Sc2SbSe (R-3m)

The starting structure is a calculated one from the Alexandria database (agm003192982).

Method
Structure relaxed by r2SCAN in our DFT code. Relaxed separately: the hybrid HSE06 (our DFT code).

Computing times, on virtual CPUs of a shared AMD EPYC server
Method | k-points | One run
r2SCAN (our DFT code) | 10×10×10 | 40 s on 1 CPU
SCAN (GPAW) | 10×10×10 | not given
HSE06 (our DFT code) | 8×8×8 | 40 s on 4 CPUs
One run is the wall time to compute the 4-atom cell from scratch, at fixed geometry with those k-points, plus any analysis of its bands, orbitals and charges, which differs between methods.

The plasma energy is the unscreened one, from the bands' slopes on the Fermi surface, which was sampled on a fine grid of its own, and not on the k-mesh. It is not the plasmon's energy, which is shifted by transitions between bands. Among metals that have been measured, Drude fits to optical data mostly come within 10% of such values for simple and noble metals. They are up to about 40% lower for transition metals and their compounds, and lower still for strongly correlated ones. The mean over directions is a root mean square. The resistivity is only the part that phonons cause in a perfect, ordered crystal, by the Boltzmann equation with harmonic phonons and no thermal expansion. In tests, half of 74 compounds measured 1.1 to 2 times r2SCAN's value, or 1.2 to 2.1 times PBEsol's, in part from their defects. A quarter measured more, carbides often several times as much, and a few about a third less than was computed. The mean over directions is the inverse of the mean conductivity, and is near a polycrystal's value. HSE06 tends to make a metal's bands too wide and its moments too large, so a GGA is often nearer to measurement.

Properties
Property | Method and value
Formation energy (eV/atom) | r2SCAN gives −1.474, HSE06 gives −1.436
Volume per atom (Å³) | r2SCAN gives 22.85, HSE06 gives 22.59
Resistivity from phonons at 300 K (mean over directions), in μΩ cm | r2SCAN gives 32.4
Drude plasma energy (mean over directions), in eV | r2SCAN gives 4.12

It has no band gap in r2SCAN, and the states at the Fermi level are mainly Sc d. It has none in HSE06 either.

Stability
At 0 K, r2SCAN finds no imaginary vibration in a supercell of 256 atoms.

Structure
{"space_group": "R-3m (No. 166, hexagonal axes)", "abc_angstrom": [4.003, 4.003, 19.756], "angles": [90, 90, 120], "sites": [["Sc", "6c", 0, 0, 0.2456], ["Se", "3b", 0, 0, 0.5], ["Sb", "3a", 0, 0, 0]]}